Relaxed structures: HfSnS4

In HfSnS4, one Sn atom in 4 was replaced by V, In or Bi. All runs used one cell of 24 atoms, in which the atoms and the lattice relaxed.

V substituting for Sn in HfSnS4 (P-3m1), 1 in 4, spin-polarized, relaxed in PBE+D3(BJ):
{"group": "P-3m1", "cell": {"a": 7.215, "c": 11.427}, "sites": [["Hf", "1b", 0, 0, 0.5], ["Hf", "3f", 0, 0.5, 0.5], ["S", "2d", "1/3", "2/3", 0.1305], ["S", "2d", "1/3", "2/3", 0.6277], ["S", "6i", 0.1561, 0.3121, 0.876], ["S", "6i", 0.1666, 0.3331, 0.3727], ["Sn", "3e", 0, 0.5, 0], ["V", "1a", 0, 0, 0]]}

In substituting for Sn in HfSnS4 (P-3m1), 1 in 4, spin-polarized, relaxed in PBE+D3(BJ):
{"group": "P-3m1", "cell": {"a": 7.283, "c": 11.436}, "sites": [["Hf", "1b", 0, 0, 0.5], ["Hf", "3f", 0, 0.5, 0.5], ["In", "1a", 0, 0, 0], ["S", "2d", "1/3", "2/3", 0.131], ["S", "2d", "1/3", "2/3", 0.6254], ["S", "6i", 0.1666, 0.3332, 0.3741], ["S", "6i", 0.1697, 0.3394, 0.8695], ["Sn", "3e", 0, 0.5, 0]]}

Bi substituting for Sn in HfSnS4 (P-3m1), 1 in 4, spin-polarized, relaxed in PBE+D3(BJ):
{"group": "P-3m1", "cell": {"a": 7.321, "c": 11.65}, "sites": [["Bi", "1a", 0, 0, 0], ["Hf", "1b", 0, 0, 0.5], ["Hf", "3f", 0, 0.5, 0.5], ["S", "2d", "1/3", "2/3", 0.1278], ["S", "2d", "1/3", "2/3", 0.6222], ["S", "6i", 0.1666, 0.3331, 0.3769], ["S", "6i", 0.1751, 0.3501, 0.8684], ["Sn", "3e", 0, 0.5, 0]]}
